Computed properties of Ga2ScAl3N4P2 (Cm)

This crystal was derived from GaAl2N2P (Cm; itself made from AlN by substitution) by replacing 25% of the Al by Sc in an ordered pattern.

Structure relaxed by r2SCAN in the program VASP. Also run on that structure: the hybrid HSE06 (VASP). Relaxed separately: PBEsol (VASP) and the machine-learned potential PET-OMAD-S.

Computing times, on virtual CPUs of a shared Intel Xeon server
Method | k-points | One run
r2SCAN (VASP) | 7×5×7 | 2.7 min on 6 CPUs
PBEsol (VASP) | 7×5×7 | 3.8 min on 2 CPUs
v2-sregTM (VASP) | 7×5×7 | 3.3 min on 4 CPUs
HSE06 (VASP) | 4×3×4 | 8.9 min on 16 CPUs
PET-OMAD-S | n/a | under 1 s on 1 CPU
One run is the wall time to compute the 12-atom cell from scratch, at fixed geometry with those k-points, plus any analysis of its bands, orbitals and charges, which differs between methods.

The formation energy's elemental references include orthorhombic P.

Property | Method and value
Band gap (eV) | r2SCAN gives 0.32, HSE06 gives 0.81, PBEsol gives 0.00
Formation energy (eV/atom) | r2SCAN gives −0.838, PBEsol gives −0.725, PET-OMAD-S gives −0.725
Volume per atom (Å³) | r2SCAN gives 14.38, PBEsol gives 14.29, PET-OMAD-S gives 14.31
Bulk modulus (GPa) | PET-OMAD-S gives 124
Harmonic-mean electron mass (m_e) | r2SCAN gives 0.204

In r2SCAN the valence edge is mainly P p; the conduction edge is mainly Ga s and N s.

At 0 K, PET-OMAD-S finds no imaginary vibration in a supercell of 24 atoms.

Monoclinic, Cm (No. 8), with a = 17.692 Å, b = 3.465 Å, c = 5.628 Å, β = 91.1°
N 2a (0.4403, 0, 0.094), 2a (0.8841, 0, 0.622), 2a (0.7797, 0, 0.137), 2a (0.1161, 0, 0.130)
Sc 2a (0.4259, 0, 0.471)
Al 2a (0.7883, 0, 0.476), 2a (0.2253, 0, 0.057), 2a (0.1134, 0, 0.459)
P 2a (0.2282, 0, 0.641), 2a (0.5548, 0, 0.627)
Ga 2a (0.8875, 0, 0.973), 2a (0.5564, 0, 0.034)

Sc has 3 N at 2.07 to 2.14 and 1 P at 2.43 Å.